Relaxed structures: Ba4Ta2O9

In Ba4Ta2O9, one Ba atom in 8 (site 3 of 3) was replaced by Gd or Bi. All runs used one cell of 30 atoms, in which the atoms and the lattice relaxed.

Bi substituting for Ba (site 3 of 3) in Ba4Ta2O9 (P63/m), 1 in 8, spin-polarized, relaxed in r2SCAN (VASP):
30
Lattice="6.088 0 0 -3.044 5.2724 0 0 0 16.5587" pbc="T T T"
Ba 0 0 0.008
O 4.049 0.357 1.807
O 1.329 1.588 1.807
O 3.754 3.327 1.807
Bi 0 3.515 2.002
Ta 3.044 1.757 2.711
O 2.63 0.308 4.14
O 4.506 2.124 4.14
O 1.995 2.841 4.14
Ba 0 0 4.17
Ta 3.044 1.757 5.674
Ba 0 3.515 5.9
O 4.233 0.53 6.484
O 1.387 1.341 6.484
O 3.512 3.401 6.484
Ba 0 0 8.299
O -0.418 1.87 10.091
O 1.634 3.975 10.091
O -1.216 4.7 10.091
Ba 3.044 1.757 10.516
Ta 0 3.515 10.938
Ba 0 0 12.439
O 1.172 2.505 12.435
O -1.461 3.005 12.435
O 0.289 5.035 12.435
Ta 0 3.515 13.935
Ba 3.044 1.757 14.352
O -0.399 1.853 14.762
O 1.639 4.001 14.762
O -1.24 4.691 14.762

Bi substituting for Ba (site 3 of 3) in Ba4Ta2O9 (P63/m), 1 in 8, spin-polarized, relaxed in PBEsol (VASP):
30
Lattice="6.0396 0 0 -3.0198 5.2305 0 0 0 16.4796" pbc="T T T"
Ba 0 0 0.005
O 4.037 0.348 1.803
O 1.303 1.56 1.803
O 3.72 3.322 1.803
Bi 0 3.487 2.076
Ta 3.02 1.743 2.689
O 2.608 0.289 4.117
O 4.485 2.114 4.117
O 1.966 2.827 4.117
Ba 0 0 4.153
Ta 3.02 1.743 5.641
Ba 0 3.487 5.865
O 4.206 0.511 6.448
O 1.359 1.332 6.448
O 3.494 3.387 6.448
Ba 0 0 8.26
O -0.438 1.845 10.037
O 1.641 3.929 10.037
O -1.203 4.687 10.037
Ba 3.02 1.743 10.487
Ta 0 3.487 10.883
Ba 0 0 12.381
O 1.161 2.467 12.372
O -1.464 2.992 12.372
O 0.303 5.002 12.372
Ta 0 3.487 13.865
Ba 3.02 1.743 14.261
O -0.418 1.825 14.685
O 1.648 3.956 14.685
O -1.23 4.68 14.685
